Relaxed structures from a DFT study of B on Si's site in GeSi (F-43m)

They can include metastable forms and reference structures, such as a clean host or a free molecule. Learned potentials proposed many of the starting structures, and made any amorphous part.

A periodic cell (BGe27Si26, charge -1), relaxed in r2SCAN:
54
Lattice="-8.3202 0 8.3202 0 8.3202 8.3202 -8.3202 8.3202 0" pbc="T T T"
Ge -5.545 2.774 2.774
Ge -8.323 5.553 2.779
Ge -11.085 8.311 2.778
Si -6.918 6.981 4.117
Si -9.673 9.724 4.125
Si -4.155 4.174 4.161
Ge -5.556 5.555 5.542
Ge -8.324 8.312 5.537
Ge -11.09 11.092 5.545
Ge -8.317 2.772 5.566
Ge -13.857 8.311 5.556
Si -9.699 6.928 6.936
Si -4.153 6.94 6.927
Si -6.931 9.711 6.923
Si -9.706 12.494 6.931
Si -6.9 4.13 6.968
Si -12.508 9.725 6.965
Ge -11.073 2.772 8.319
Ge -8.316 5.525 8.32
Ge -13.857 5.553 8.313
Ge -11.098 8.312 8.312
Ge -5.545 8.319 8.32
Ge -8.317 11.094 8.319
Ge -11.088 13.875 8.329
Ge -16.483 8.461 8.476
Ge -13.992 10.949 8.45
Si -9.67 4.13 9.735
Si -6.93 6.928 9.707
Si -12.52 6.982 9.718
B -15.256 9.747 9.702
Si -9.713 9.712 9.706
Si -4.15 9.712 9.707
Si -12.509 12.448 9.679
Si -6.93 12.495 9.706
Si -9.663 15.299 9.694
Ge -14.024 8.467 10.932
Ge -16.509 10.95 10.963
Ge -11.096 5.555 11.081
Ge -8.317 8.32 11.093
Ge -11.107 11.092 11.096
Ge -13.863 13.844 11.093
Si -12.522 9.683 12.435
Si -15.279 12.449 12.446
Si -9.71 6.939 12.484
Si -6.929 9.711 12.49
Si -9.7 12.471 12.48
Si -12.481 15.247 12.478
Ge -13.863 11.093 13.848
Ge -11.092 8.339 13.865
Ge -16.629 13.874 13.869
Ge -11.09 13.854 13.868
Si -9.66 9.681 15.297
Si -12.479 12.47 15.256
Si -15.264 15.299 15.295

A periodic cell (BGe64Si63, charge -1), relaxed in r2SCAN:
128
Lattice="-11.0936 0 11.0936 0 11.0936 11.0936 -11.0936 11.0936 0" pbc="T T T"
Ge -5.543 2.772 2.777
Ge -8.322 5.551 2.772
Ge -11.097 8.332 2.776
Ge -13.852 11.091 2.778
Si -9.694 9.753 4.112
Si -12.433 12.497 4.113
Si -4.154 4.163 4.161
Si -6.935 6.941 4.158
Ge -11.093 5.543 5.55
Ge -5.548 5.551 5.545
Ge -8.329 8.342 5.525
Ge -11.098 11.091 5.532
Ge -13.847 13.861 5.526
Ge -8.317 2.773 5.551
Ge -16.636 11.087 5.553
Si -6.932 4.164 6.939
Si -9.7 6.932 6.931
Si -4.161 6.939 6.932
Si -12.478 9.706 6.928
Si -6.935 9.709 6.925
Si -15.254 12.487 6.933
Si -9.712 12.48 6.924
Si -12.482 15.257 6.926
Ge -11.092 2.773 8.331
Ge -8.329 5.527 8.341
Ge -2.773 5.552 8.32
Ge -11.096 8.314 8.316
Ge -5.549 8.326 8.321
Ge -19.411 11.092 8.335
Ge -13.873 11.087 8.315
Ge -8.325 11.093 8.314
Ge -16.661 13.862 8.34
Ge -11.098 13.867 8.315
Ge -5.546 13.86 8.32
Ge -8.32 16.637 8.318
Si -12.478 6.927 9.709
Si -6.931 6.927 9.705
Si -15.26 9.706 9.709
Si -9.708 9.701 9.703
Si -4.152 9.708 9.707
Si -12.485 12.476 9.702
Si -6.934 12.473 9.706
Si -15.259 15.258 9.704
Si -9.709 15.251 9.706
Si -12.479 18.034 9.708
Si -9.694 4.114 9.753
Si -18.074 12.497 9.753
Ge -13.857 2.773 11.095
Ge -11.094 5.535 11.094
Ge -19.412 8.332 11.091
Ge -13.872 8.314 11.091
Ge -8.32 8.315 11.093
Ge -16.656 11.092 11.09
Ge -11.097 11.088 11.09
Ge -5.541 11.093 11.098
Ge -13.872 13.866 11.09
Ge -8.321 13.862 11.093
Ge -16.661 16.621 11.102
Ge -11.092 16.644 11.095
Ge -5.546 16.636 11.093
Ge -13.846 19.435 11.102
Ge -22.044 11.239 11.238
Ge -19.558 13.726 11.238
Si -12.434 4.113 12.493
Si -15.258 6.931 12.486
Si -9.706 6.926 12.48
Si -12.484 9.701 12.48
Si -6.93 9.701 12.481
Si -18.075 9.753 12.494
B -20.8 12.486 12.479
Si -15.262 12.479 12.475
Si -9.707 12.472 12.48
Si -4.151 12.478 12.486
Si -18.073 15.207 12.467
Si -12.48 15.251 12.478
Si -6.934 15.251 12.482
Si -15.25 18.025 12.474
Si -9.707 18.036 12.48
Si -12.433 20.847 12.466
Ge -19.558 11.239 13.723
Ge -22.043 13.725 13.722
Ge -13.847 5.527 13.857
Ge -16.662 8.342 13.859
Ge -11.095 8.314 13.868
Ge -13.873 11.094 13.863
Ge -8.317 11.087 13.87
Ge -16.651 13.867 13.866
Ge -11.093 13.862 13.867
Ge -19.413 16.628 13.868
Ge -13.868 16.636 13.867
Ge -16.636 19.406 13.87
Si -18.074 12.47 15.206
Si -20.814 15.207 15.207
Si -12.483 6.927 15.255
Si -15.262 9.709 15.252
Si -9.706 9.701 15.257
Si -12.48 12.473 15.254
Si -6.929 12.476 15.258
Si -15.255 15.246 15.252
Si -9.705 15.252 15.254
Si -18.029 18.019 15.252
Si -12.477 18.025 15.251
Si -15.249 20.799 15.251
Ge -13.866 8.326 16.639
Ge -16.663 11.104 16.618
Ge -11.09 11.092 16.646
Ge -19.415 13.867 16.63
Ge -13.867 13.861 16.643
Ge -22.178 16.621 16.619
Ge -16.64 16.635 16.641
Ge -19.412 19.407 16.645
Ge -13.867 19.408 16.64
Si -12.48 9.708 18.035
Si -15.253 12.47 18.027
Si -9.702 12.479 18.035
Si -18.029 15.246 18.024
Si -12.477 15.247 18.031
Si -20.807 18.025 18.03
Si -15.253 18.022 18.027
Si -18.03 20.799 18.033
Ge -13.845 11.103 19.437
Ge -13.867 16.636 19.414
Ge -22.179 19.435 19.435
Ge -16.641 19.408 19.414
Si -12.433 12.47 20.848
Si -15.251 15.246 20.802
Si -18.031 18.025 20.803
Si -20.814 20.847 20.848

A periodic cell (BGe27Si26, charge -1), relaxed in HSE06:
54
Lattice="-8.3202 0 8.3202 0 8.3202 8.3202 -8.3202 8.3202 0" pbc="T T T"
Ge -5.545 2.774 2.774
Ge -8.323 5.553 2.779
Ge -11.085 8.311 2.778
Si -6.918 6.981 4.117
Si -9.673 9.724 4.125
Si -4.155 4.174 4.161
Ge -5.556 5.555 5.542
Ge -8.324 8.312 5.537
Ge -11.09 11.092 5.545
Ge -8.317 2.772 5.566
Ge -13.857 8.311 5.556
Si -9.699 6.928 6.936
Si -4.153 6.94 6.927
Si -6.931 9.711 6.923
Si -9.706 12.494 6.931
Si -6.9 4.13 6.968
Si -12.508 9.725 6.965
Ge -11.073 2.772 8.319
Ge -8.316 5.525 8.32
Ge -13.857 5.553 8.313
Ge -11.098 8.312 8.312
Ge -5.545 8.319 8.32
Ge -8.317 11.094 8.319
Ge -11.088 13.875 8.329
Ge -16.483 8.461 8.476
Ge -13.992 10.949 8.45
Si -9.67 4.13 9.735
Si -6.93 6.928 9.707
Si -12.52 6.982 9.718
B -15.256 9.747 9.702
Si -9.713 9.712 9.706
Si -4.15 9.712 9.707
Si -12.509 12.448 9.679
Si -6.93 12.495 9.706
Si -9.663 15.299 9.694
Ge -14.024 8.467 10.932
Ge -16.509 10.95 10.963
Ge -11.096 5.555 11.081
Ge -8.317 8.32 11.093
Ge -11.107 11.092 11.096
Ge -13.863 13.844 11.093
Si -12.522 9.683 12.435
Si -15.279 12.449 12.446
Si -9.71 6.939 12.484
Si -6.929 9.711 12.49
Si -9.7 12.471 12.48
Si -12.481 15.247 12.478
Ge -13.863 11.093 13.848
Ge -11.092 8.339 13.865
Ge -16.629 13.874 13.869
Ge -11.09 13.854 13.868
Si -9.66 9.681 15.297
Si -12.479 12.47 15.256
Si -15.264 15.299 15.295

A periodic cell (BGe27Si26, net moment 1 μB), relaxed in HSE06:
54
Lattice="-8.3202 0 8.3202 0 8.3202 8.3202 -8.3202 8.3202 0" pbc="T T T"
Ge -5.544 2.781 2.774
Ge -8.323 5.559 2.779
Ge -11.084 8.32 2.779
Si -6.917 6.972 4.117
Si -9.673 9.72 4.125
Si -4.155 4.168 4.161
Ge -2.771 2.778 5.545
Ge -11.09 5.541 5.548
Ge -5.556 5.561 5.543
Ge -8.324 8.322 5.536
Ge -8.318 2.779 5.566
Ge -13.858 8.32 5.557
Si -9.7 6.922 6.935
Si -4.153 6.934 6.927
Si -6.931 9.705 6.923
Si -9.707 12.487 6.931
Si -6.901 4.123 6.968
Si -12.509 9.721 6.966
Ge -11.073 2.779 8.319
Ge -8.317 5.534 8.32
Ge -13.857 5.559 8.313
Ge -2.77 5.561 8.329
Ge -11.098 8.321 8.313
Ge -5.544 8.326 8.319
Ge -8.318 11.1 8.318
Ge -16.485 8.466 8.475
Ge -13.996 10.955 8.455
Si -9.67 4.123 9.735
Si -6.93 6.923 9.707
Si -12.519 6.973 9.718
B -15.256 9.734 9.701
Si -9.712 9.706 9.706
Si -4.149 9.705 9.707
Si -12.511 12.441 9.68
Si -6.931 12.486 9.706
Si -9.664 15.29 9.694
Ge -14.021 8.473 10.934
Ge -16.505 10.955 10.958
Ge -11.094 5.561 11.082
Ge -8.317 8.327 11.093
Ge -11.107 11.1 11.096
Ge -13.862 13.853 11.094
Si -12.521 9.675 12.435
Si -15.278 12.442 12.444
Si -9.709 6.934 12.484
Si -6.929 9.705 12.49
Si -9.701 12.464 12.48
Si -12.479 15.241 12.479
Ge -13.863 11.1 13.848
Ge -8.309 5.559 13.867
Ge -11.091 8.345 13.866
Si -9.661 9.674 15.297
Si -12.478 12.463 15.254
Si -15.265 15.289 15.294

A periodic cell (BGe27Si26, charge -1), relaxed in DD-RSH-CAM:
54
Lattice="-8.3202 0 8.3202 0 8.3202 8.3202 -8.3202 8.3202 0" pbc="T T T"
Ge -5.545 2.774 2.774
Ge -8.323 5.553 2.779
Ge -11.085 8.311 2.778
Si -6.918 6.981 4.117
Si -9.673 9.724 4.125
Si -4.155 4.174 4.161
Ge -5.556 5.555 5.542
Ge -8.324 8.312 5.537
Ge -11.09 11.092 5.545
Ge -8.317 2.772 5.566
Ge -13.857 8.311 5.556
Si -9.699 6.928 6.936
Si -4.153 6.94 6.927
Si -6.931 9.711 6.923
Si -9.706 12.494 6.931
Si -6.9 4.13 6.968
Si -12.508 9.725 6.965
Ge -11.073 2.772 8.319
Ge -8.316 5.525 8.32
Ge -13.857 5.553 8.313
Ge -11.098 8.312 8.312
Ge -5.545 8.319 8.32
Ge -8.317 11.094 8.319
Ge -11.088 13.875 8.329
Ge -16.483 8.461 8.476
Ge -13.992 10.949 8.45
Si -9.67 4.13 9.735
Si -6.93 6.928 9.707
Si -12.52 6.982 9.718
B -15.256 9.747 9.702
Si -9.713 9.712 9.706
Si -4.15 9.712 9.707
Si -12.509 12.448 9.679
Si -6.93 12.495 9.706
Si -9.663 15.299 9.694
Ge -14.024 8.467 10.932
Ge -16.509 10.95 10.963
Ge -11.096 5.555 11.081
Ge -8.317 8.32 11.093
Ge -11.107 11.092 11.096
Ge -13.863 13.844 11.093
Si -12.522 9.683 12.435
Si -15.279 12.449 12.446
Si -9.71 6.939 12.484
Si -6.929 9.711 12.49
Si -9.7 12.471 12.48
Si -12.481 15.247 12.478
Ge -13.863 11.093 13.848
Ge -11.092 8.339 13.865
Ge -16.629 13.874 13.869
Ge -11.09 13.854 13.868
Si -9.66 9.681 15.297
Si -12.479 12.47 15.256
Si -15.264 15.299 15.295

A periodic cell (BGe27Si26, net moment 1 μB), relaxed in DD-RSH-CAM:
54
Lattice="-8.3202 0 8.3202 0 8.3202 8.3202 -8.3202 8.3202 0" pbc="T T T"
Ge -5.544 2.781 2.774
Ge -8.323 5.559 2.779
Ge -11.084 8.32 2.779
Si -6.917 6.972 4.117
Si -9.673 9.72 4.125
Si -4.155 4.168 4.161
Ge -2.771 2.778 5.545
Ge -11.09 5.541 5.548
Ge -5.556 5.561 5.543
Ge -8.324 8.322 5.536
Ge -8.318 2.779 5.566
Ge -13.858 8.32 5.557
Si -9.7 6.922 6.935
Si -4.153 6.934 6.927
Si -6.931 9.705 6.923
Si -9.707 12.487 6.931
Si -6.901 4.123 6.968
Si -12.509 9.721 6.966
Ge -11.073 2.779 8.319
Ge -8.317 5.534 8.32
Ge -13.857 5.559 8.313
Ge -2.77 5.561 8.329
Ge -11.098 8.321 8.313
Ge -5.544 8.326 8.319
Ge -8.318 11.1 8.318
Ge -16.485 8.466 8.475
Ge -13.996 10.955 8.455
Si -9.67 4.123 9.735
Si -6.93 6.923 9.707
Si -12.519 6.973 9.718
B -15.256 9.734 9.701
Si -9.712 9.706 9.706
Si -4.149 9.705 9.707
Si -12.511 12.441 9.68
Si -6.931 12.486 9.706
Si -9.664 15.29 9.694
Ge -14.021 8.473 10.934
Ge -16.505 10.955 10.958
Ge -11.094 5.561 11.082
Ge -8.317 8.327 11.093
Ge -11.107 11.1 11.096
Ge -13.862 13.853 11.094
Si -12.521 9.675 12.435
Si -15.278 12.442 12.444
Si -9.709 6.934 12.484
Si -6.929 9.705 12.49
Si -9.701 12.464 12.48
Si -12.479 15.241 12.479
Ge -13.863 11.1 13.848
Ge -8.309 5.559 13.867
Ge -11.091 8.345 13.866
Si -9.661 9.674 15.297
Si -12.478 12.463 15.254
Si -15.265 15.289 15.294
